Triclinic AlBiV2O8 from first principles

This crystal was modelled from InVO4 (P2/c) by making a 2 + 2 superlattice of In and Ga (001) planes, then replacing In by Bi, then replacing Ga by Al.

How was it computed?
The geometry is from r2SCAN (VASP, 520 eV cutoff) under symmetry constraints. Single-point runs followed with the hybrid HSE06 (VASP). Values from PBEsol (VASP) follow a separate relaxation.

Computing times, on virtual CPUs of a shared Intel Xeon server
Method | k-points | One run
r2SCAN (VASP) | 4×4×2 | 3.4 min on 6 CPUs
PBEsol (VASP) | 4×4×2 | 3.2 min on 4 CPUs
LAK (VASP) | 4×4×2 | 6.3 min on 4 CPUs
PBE0 (VASP) | 3×2×1 | 4.5 min on 12 CPUs
HSE06 (VASP) | 3×2×1 | 4.5 min on 12 CPUs
One run is the wall time to compute the 24-atom cell from scratch, at fixed geometry with those k-points, plus any analysis of its bands, orbitals and charges, which differs between methods.

Spin-orbit coupling is left out of the properties listed below, though the crystal holds Bi.

Where are the atoms?
Triclinic, P-1 (No. 2), with a = 4.762 Å, b = 5.943 Å, c = 9.930 Å, α = 96.8°, β = 91.2°, γ = 101.3°
O 2i (0.307, 0.863, 0.068), 2i (0.751, 0.176, 0.477), 2i (0.263, 0.186, 0.764), 2i (0.201, 0.065, 0.341), 2i (0.186, 0.563, 0.258), 2i (0.615, 0.328, 0.237), 2i (0.284, 0.390, 0.543), 2i (0.276, 0.389, 0.011)
V 2i (0.509, 0.292, 0.402), 2i (0.455, 0.661, 0.124)
Al 2i (0.008, 0.767, 0.361)
Bi 2i (0.987, 0.190, 0.160)

Al has 5 O at 1.83 to 1.91 Å; V has 5 O at 1.65 to 1.96 Å; Bi has 4 O at 2.21 to 2.32 Å.

What is known of its stability?
At 0 K, the machine-learned potential PET-MAD-S 1.6+D3(BJ) finds no imaginary vibration in a supercell of 48 atoms.

What does the calculation predict?
Property | r2SCAN | HSE06 | PBEsol
Band gap (eV) | 2.18 | 3.13 | 1.77
Formation energy (eV/atom) | −2.436 | n/a | −2.297
Volume per atom (Å³) | 11.39 | n/a | 11.21

In r2SCAN the valence edge is mainly O p; the conduction edge is mainly V d.